Relaxed structures: TaNi3

Biaxial strain was applied to TaNi3 in the (001) plane. Positive strain is tensile. The atoms and the rest of the lattice relaxed, so that the only stress is the imposed one.

TaNi3 (Pmmn), -0.5% biaxial strain in the (001) plane, relaxed in r2SCAN (VASP):
{"group": "Pmmn", "origin": 2, "cell": {"a": 4.19, "b": 5.038, "c": 4.529}, "sites": [["Ni", "2b", 0.25, 0.75, 0.182], ["Ni", "4e", 0.25, 0.0008, 0.6572], ["Ta", "2a", 0.25, 0.25, 0.1495]]}

TaNi3 (Pmmn), -0.5% biaxial strain in the (001) plane, relaxed in PBEsol (VASP):
{"group": "Pmmn", "origin": 2, "cell": {"a": 4.172, "b": 5.021, "c": 4.514}, "sites": [["Ni", "2b", 0.25, 0.75, 0.182], ["Ni", "4e", 0.25, 0.0009, 0.6578], ["Ta", "2a", 0.25, 0.25, 0.1503]]}

TaNi3 (Pmmn), -1% biaxial strain in the (001) plane, relaxed in r2SCAN (VASP):
{"group": "Pmmn", "origin": 2, "cell": {"a": 4.169, "b": 5.013, "c": 4.551}, "sites": [["Ni", "2b", 0.25, 0.75, 0.1824], ["Ni", "4e", 0.25, 0.0011, 0.6563], ["Ta", "2a", 0.25, 0.25, 0.1485]]}

TaNi3 (Pmmn), -1% biaxial strain in the (001) plane, relaxed in PBEsol (VASP):
{"group": "Pmmn", "origin": 2, "cell": {"a": 4.151, "b": 4.996, "c": 4.535}, "sites": [["Ni", "2b", 0.25, 0.75, 0.1825], ["Ni", "4e", 0.25, 0.0012, 0.657], ["Ta", "2a", 0.25, 0.25, 0.1493]]}

TaNi3 (Pmmn), -1.5% biaxial strain in the (001) plane, relaxed in r2SCAN (VASP):
{"group": "Pmmn", "origin": 2, "cell": {"a": 4.148, "b": 4.988, "c": 4.572}, "sites": [["Ni", "2b", 0.25, 0.75, 0.183], ["Ni", "4e", 0.25, 0.0013, 0.6555], ["Ta", "2a", 0.25, 0.25, 0.1475]]}

TaNi3 (Pmmn), -1.5% biaxial strain in the (001) plane, relaxed in PBEsol (VASP):
{"group": "Pmmn", "origin": 2, "cell": {"a": 4.13, "b": 4.971, "c": 4.556}, "sites": [["Ni", "2b", 0.25, 0.75, 0.183], ["Ni", "4e", 0.25, 0.0014, 0.6561], ["Ta", "2a", 0.25, 0.25, 0.1483]]}

TaNi3 (Pmmn), -1.5% biaxial strain in the (001) plane, other dimensions held, relaxed in r2SCAN (VASP):
{"group": "Pmmn", "origin": 2, "cell": {"a": 4.148, "b": 4.988, "c": 4.509}, "sites": [["Ni", "2b", 0.25, 0.75, 0.1828], ["Ni", "4e", 0.25, 0.001, 0.6565], ["Ta", "2a", 0.25, 0.25, 0.1491]]}

TaNi3 (Pmmn), -1.5% biaxial strain in the (001) plane, other dimensions held, relaxed in PBEsol (VASP):
{"group": "Pmmn", "origin": 2, "cell": {"a": 4.13, "b": 4.971, "c": 4.493}, "sites": [["Ni", "2b", 0.25, 0.75, 0.1827], ["Ni", "4e", 0.25, 0.001, 0.6571], ["Ta", "2a", 0.25, 0.25, 0.15]]}
